Relaxed structures: Zr3PtCu2Al3

Films of Zr3PtCu2Al3 with (10-10) faces were cut to different thicknesses. Each has the bulk's composition, and bare surfaces. Indices refer to the conventional cell of the ordered crystal (P-62m). The in-plane lattice was held at the bulk's, and all atoms relaxed.

Zr3PtCu2Al3 (P-62m), relaxed in PBEsol:
{"group": "P-62m", "cell": {"a": 6.56, "c": 4.015}, "sites": [["Al", "3g", 0, 0.749, 0.5], ["Cu", "2d", "1/3", "2/3", 0.5], ["Pt", "1a", 0, 0, 0], ["Zr", "3f", 0, 0.4216, 0]]}

The (10-10) surface of Zr3PtCu2Al3 (P-62m), 5.7 Å film, relaxed in r2SCAN:
9
Lattice="6.5943 0 0 0 4.0476 0 0 0 17.7897" pbc="T T F"
Zr 1.905 0 6.66
Cu 0.015 2.024 7.168
Al 4.126 2.024 7.382
Pt 3.267 0 8.895
Zr 6.008 0 8.895
Al 1.712 2.024 8.895
Al 4.126 2.024 10.408
Cu 0.015 2.024 10.622
Zr 1.905 0 11.13

The (10-10) surface of Zr3PtCu2Al3 (P-62m), 5.7 Å film, relaxed in PBEsol:
9
Lattice="6.5596 0 0 0 4.0149 0 0 0 17.7897" pbc="T T F"
Zr 1.868 0 6.675
Cu 0.021 2.007 7.15
Al 4.111 2.007 7.377
Pt 3.264 0 8.895
Zr 5.998 0 8.895
Al 1.695 2.007 8.895
Al 4.111 2.007 10.412
Cu 0.021 2.007 10.64
Zr 1.868 0 11.115

The (10-10) surface of Zr3PtCu2Al3 (P-62m), 11.4 Å film, relaxed in r2SCAN:
18
Lattice="6.5943 0 0 0 4.0476 0 0 0 23.4704" pbc="T T F"
Zr 2.001 0 6.669
Cu 0.002 2.024 7.116
Al 4.109 2.024 7.393
Zr 6.038 0 8.845
Pt 3.278 0 8.939
Al 1.667 2.024 8.935
Al 4.117 2.024 10.317
Cu 6.574 2.024 10.753
Zr 1.888 0 11.333
Zr 5.185 0 12.138
Cu 3.277 2.024 12.717
Al 0.819 2.024 13.153
Pt 6.575 0 14.532
Al 4.964 2.024 14.535
Zr 2.741 0 14.625
Al 0.812 2.024 16.078
Cu 3.299 2.024 16.354
Zr 5.298 0 16.801

The (10-10) surface of Zr3PtCu2Al3 (P-62m), 11.4 Å film, relaxed in PBEsol:
18
Lattice="6.5596 0 0 0 4.0149 0 0 0 23.4704" pbc="T T F"
Zr 1.961 0 6.689
Cu 0.008 2.007 7.121
Al 4.089 2.007 7.388
Pt 3.267 0 8.945
Zr 6.01 0 8.862
Al 1.65 2.007 8.952
Al 4.102 2.007 10.328
Cu 6.543 2.007 10.763
Zr 1.889 0 11.33
Zr 5.169 0 12.14
Cu 3.263 2.007 12.707
Al 0.822 2.007 13.142
Pt 6.546 0 14.526
Al 4.93 2.007 14.518
Zr 2.73 0 14.609
Al 0.809 2.007 16.082
Cu 3.288 2.007 16.35
Zr 5.241 0 16.782

The (10-10) surface of Zr3PtCu2Al3 (P-62m), 17.0 Å film, relaxed in r2SCAN:
27
Lattice="6.5943 0 0 0 4.0476 0 0 0 29.151" pbc="T T F"
Zr 2 0 6.656
Cu 0.007 2.024 7.106
Al 4.116 2.024 7.384
Zr 6.044 0 8.834
Pt 3.285 0 8.92
Al 1.674 2.024 8.924
Al 4.137 2.024 10.3
Cu 6.59 2.024 10.756
Zr 1.893 0 11.304
Zr 5.196 0 12.155
Cu 3.276 2.024 12.688
Al 0.795 2.024 13.147
Zr 2.77 0 14.576
Pt 6.589 0 14.576
Al 4.938 2.024 14.576
Al 0.795 2.024 16.004
Cu 3.276 2.024 16.463
Zr 5.196 0 16.996
Zr 1.893 0 17.847
Cu 6.59 2.024 18.395
Al 4.137 2.024 18.851
Pt 3.285 0 20.231
Al 1.674 2.024 20.228
Zr 6.044 0 20.317
Al 4.116 2.024 21.768
Cu 0.007 2.024 22.045
Zr 2 0 22.495

The (10-10) surface of Zr3PtCu2Al3 (P-62m), 17.0 Å film, relaxed in PBEsol:
27
Lattice="6.5596 0 0 0 4.0149 0 0 0 29.151" pbc="T T F"
Zr 1.96 0 6.693
Cu 0.008 2.007 7.126
Al 4.093 2.007 7.395
Pt 3.27 0 8.944
Zr 6.014 0 8.863
Al 1.654 2.007 8.956
Al 4.118 2.007 10.327
Cu 6.556 2.007 10.779
Zr 1.887 0 11.32
Zr 5.175 0 12.168
Cu 3.264 2.007 12.698
Al 0.802 2.007 13.147
Pt 0.001 0 14.576
Zr 2.764 0 14.576
Al 4.91 2.007 14.576
Al 0.802 2.007 16.004
Cu 3.264 2.007 16.453
Zr 5.175 0 16.983
Zr 1.887 0 17.831
Cu 6.556 2.007 18.372
Al 4.118 2.007 18.824
Pt 3.27 0 20.207
Al 1.654 2.007 20.195
Zr 6.014 0 20.288
Al 4.093 2.007 21.756
Cu 0.008 2.007 22.025
Zr 1.96 0 22.458

The (10-10) surface of Zr3PtCu2Al3 (P-62m), 22.7 Å film, relaxed in r2SCAN:
36
Lattice="6.5943 0 0 0 4.0476 0 0 0 34.8317" pbc="T T F"
Zr 2.002 0 6.639
Cu 0.01 2.024 7.09
Al 4.119 2.024 7.367
Zr 6.046 0 8.818
Pt 3.287 0 8.903
Al 1.677 2.024 8.907
Al 4.139 2.024 10.284
Cu 0 2.024 10.741
Zr 1.896 0 11.288
Zr 5.198 0 12.138
Cu 3.28 2.024 12.672
Al 0.801 2.024 13.133
Zr 2.771 0 14.563
Pt 6.589 0 14.556
Al 4.94 2.024 14.56
Al 0.812 2.024 15.987
Cu 3.288 2.024 16.463
Zr 5.196 0 16.963
Zr 1.899 0 17.869
Cu 6.585 2.024 18.368
Al 4.109 2.024 18.845
Pt 3.291 0 20.276
Zr 6.068 0 20.269
Al 1.643 2.024 20.272
Al 4.098 2.024 21.699
Cu 6.577 2.024 22.16
Zr 1.9 0 22.694
Zr 5.194 0 23.544
Cu 3.297 2.024 24.091
Al 0.842 2.024 24.548
Pt 6.584 0 25.929
Al 4.974 2.024 25.924
Zr 2.749 0 26.014
Al 0.822 2.024 27.465
Cu 3.307 2.024 27.742
Zr 5.299 0 28.193

The (10-10) surface of Zr3PtCu2Al3 (P-62m), 22.7 Å film, relaxed in PBEsol:
36
Lattice="6.5596 0 0 0 4.0149 0 0 0 34.8317" pbc="T T F"
Zr 1.961 0 6.69
Cu 0.011 2.007 7.125
Al 4.095 2.007 7.394
Pt 3.271 0 8.942
Zr 6.015 0 8.862
Al 1.655 2.007 8.954
Al 4.12 2.007 10.326
Cu 6.559 2.007 10.779
Zr 1.89 0 11.317
Zr 5.177 0 12.167
Cu 3.267 2.007 12.696
Al 0.806 2.007 13.148
Zr 2.762 0 14.577
Pt 6.558 0 14.573
Al 4.91 2.007 14.575
Al 0.816 2.007 16.003
Cu 3.274 2.007 16.468
Zr 5.172 0 16.968
Zr 1.892 0 17.864
Cu 6.554 2.007 18.364
Al 4.096 2.007 18.829
Pt 3.278 0 20.259
Zr 6.042 0 20.255
Al 1.63 2.007 20.257
Al 4.085 2.007 21.684
Cu 6.546 2.007 22.136
Zr 1.897 0 22.665
Zr 5.169 0 23.514
Cu 3.279 2.007 24.053
Al 0.84 2.007 24.506
Pt 6.551 0 25.89
Al 4.935 2.007 25.878
Zr 2.735 0 25.97
Al 0.815 2.007 27.438
Cu 3.291 2.007 27.707
Zr 5.241 0 28.141
